SrPtGa (P213)

SrPtGa was modelled from SrPtGe (P213) by replacing Ge by Ga.

The geometry is from r2SCAN (VASP, 500 eV cutoff) under symmetry constraints. Values from PBEsol (VASP) and the machine-learned potential MACE-MPA-0 follow a separate relaxation.

Computing times, on virtual CPUs of a shared Intel Xeon server
Method | k-points | One run
r2SCAN (VASP) | 5×5×5 | 4.5 min on 2 CPUs
PBEsol (VASP) | 5×5×5 | 3.5 min on 1 CPU
MACE-MPA-0 | n/a | under 1 s on 1 CPU
One run is the wall time to compute the 12-atom cell from scratch, at fixed geometry with those k-points, plus any analysis of its bands, orbitals and charges, which differs between methods.

Optical values are for the mean permittivity over polarisations, from direct transitions, broadened by 0.1 eV or more, and lack excitons, local fields and phonons. They have a k-mesh of their own (8×8×8), which can leave them a few per cent off. Free electrons have Gaussian fillings of 0.2 eV here, and an assumed damping of 0.1 eV. In tests on known metals, the reflectance of orange or red light was typically 5 points off, but up to 30 in coloured ones such as copper and gold. In tests on known crystals, the index and extinction at 193 nm were typically 0.1 off, and at times 0.6. The density of states is a broadened average over interpolated bands, and can be 20% or more from the value at the Fermi level itself.

data_SrPtGa
_symmetry_space_group_name_H-M 'P213'
_symmetry_Int_Tables_number 198
_cell_length_a 6.706
_cell_length_b 6.706
_cell_length_c 6.706
_cell_angle_alpha 90
_cell_angle_beta 90
_cell_angle_gamma 90
loop_
_atom_site_label
_atom_site_fract_x
_atom_site_fract_y
_atom_site_fract_z
Ga1 0.4056 0.4056 0.4056
Sr1 0.0962 0.0962 0.0962
Pt1 0.1751 0.3249 0.6751

Formation energy (eV/atom): r2SCAN gives −0.927, PBEsol gives −0.787, MACE-MPA-0 gives −0.849
Volume per atom (Å³): r2SCAN gives 25.13, PBEsol gives 24.68, MACE-MPA-0 gives 25.71
Reflectance at 589 nm (%): r2SCAN gives 44.9, PBEsol gives 48.8
Refractive index at 589 nm: r2SCAN gives 2.67, PBEsol gives 2.47
Extinction coefficient at 193 nm: r2SCAN gives 1.13, PBEsol gives 1.43
Bulk modulus (GPa): MACE-MPA-0 gives 54
Density of states within 0.4 eV of E_F (states/eV per atom): r2SCAN gives 0.47, PBEsol gives 0.49

It has no band gap in r2SCAN.

At 0 K, MACE-MPA-0 finds no imaginary vibration at the zone centre.